Crystal record: Ca4BiTe2Cl (I4/mmm)

This crystal was modelled from Ba4SbTe2Cl (I4/mmm) by replacing Ba by Ca, then replacing Sb by Bi.

Method
Structure relaxed by r2SCAN in our DFT code. Also run on that structure: the hybrid HSE06 (VASP). Relaxed separately: PBEsol (our DFT code).

Computing times, on virtual CPUs of a shared AMD EPYC server
Method | k-points | One run
r2SCAN (our DFT code) | 6×6×6 | 56 s on 1 CPU
PBEsol (our DFT code) | 6×6×6 | 35 s on 1 CPU
GLLB-SC (GPAW) | 6×6×6 | not given
HSE06 (VASP) | 3×3×3 | not given
r2SCAN50 (our DFT code) | 3×3×3 | 62 s on 2 CPUs
One run is the wall time to compute the 8-atom cell from scratch, at fixed geometry with those k-points, plus any analysis of its bands, orbitals and charges, which differs between methods.

Spin-orbit coupling is left out of the properties listed below, though the crystal holds Bi and Te.

Structure
data_Ca4BiTe2Cl
_symmetry_space_group_name_H-M 'I4/mmm'
_symmetry_Int_Tables_number 139
_cell_length_a 6.305
_cell_length_b 6.305
_cell_length_c 12.73
_cell_angle_alpha 90
_cell_angle_beta 90
_cell_angle_gamma 90
loop_
_atom_site_label
_atom_site_fract_x
_atom_site_fract_y
_atom_site_fract_z
Cl1 0 0 0.5
Bi1 0 0 0
Te1 0 0.5 0.25
Ca1 0 0.5 0
Ca2 0 0 0.245

Stability
At 0 K, r2SCAN finds a vibration that is very soft or unstable, though local-orbital PBEsol in the program SIESTA finds no imaginary vibration at the zone centre.

Properties
Band gap (eV): r2SCAN gives 1.44, HSE06 gives 1.82, PBEsol gives 0.94
Formation energy (eV/atom): r2SCAN gives −1.778, PBEsol gives −1.545
Volume per atom (Å³): r2SCAN gives 31.63, PBEsol gives 30.37
Bulk modulus (GPa): PBEsol gives 36
Harmonic-mean hole mass (m_e): r2SCAN gives 0.56
Long-wavelength refractive index: r2SCAN gives 2.50

In r2SCAN the gap is direct; the valence edge is mainly Bi p and Te p; the conduction edge is mainly Ca d. r2SCAN50 typically makes a semiconductor's gap 2.2 eV too wide. The hybrid r2SCAN50 in our DFT code disagrees on the band gap, giving 3.93 eV. GLLB-SC in the program GPAW disagrees on the band gap, giving 2.52 eV.